Relaxed structures: ZnAl2O4

In ZnAl2O4, every Zn atom was replaced by Mg or Cd. Each began in the structure of ZnAl2O4, and the atoms and the lattice relaxed within its symmetry.

CdAl2O4 (Fd-3m), relaxed in PBEsol (Quantum ESPRESSO):
{"group": "Fd-3m", "origin": 2, "cell": {"a": 8.394}, "sites": [["Al", "16d", 0, 0, 0.5], ["Cd", "8a", 0.125, 0.125, 0.125], ["O", "32e", 0.0201, 0.0201, 0.7299]]}

CdAl2O4 (Fd-3m), held on the lattice of ZnAl2O4, relaxed in PBEsol (Quantum ESPRESSO):
{"group": "Fd-3m", "origin": 2, "cell": {"a": 8.098}, "sites": [["Al", "16d", 0, 0, 0.5], ["Cd", "8a", 0.125, 0.125, 0.125], ["O", "32e", 0.0195, 0.0195, 0.7305]]}
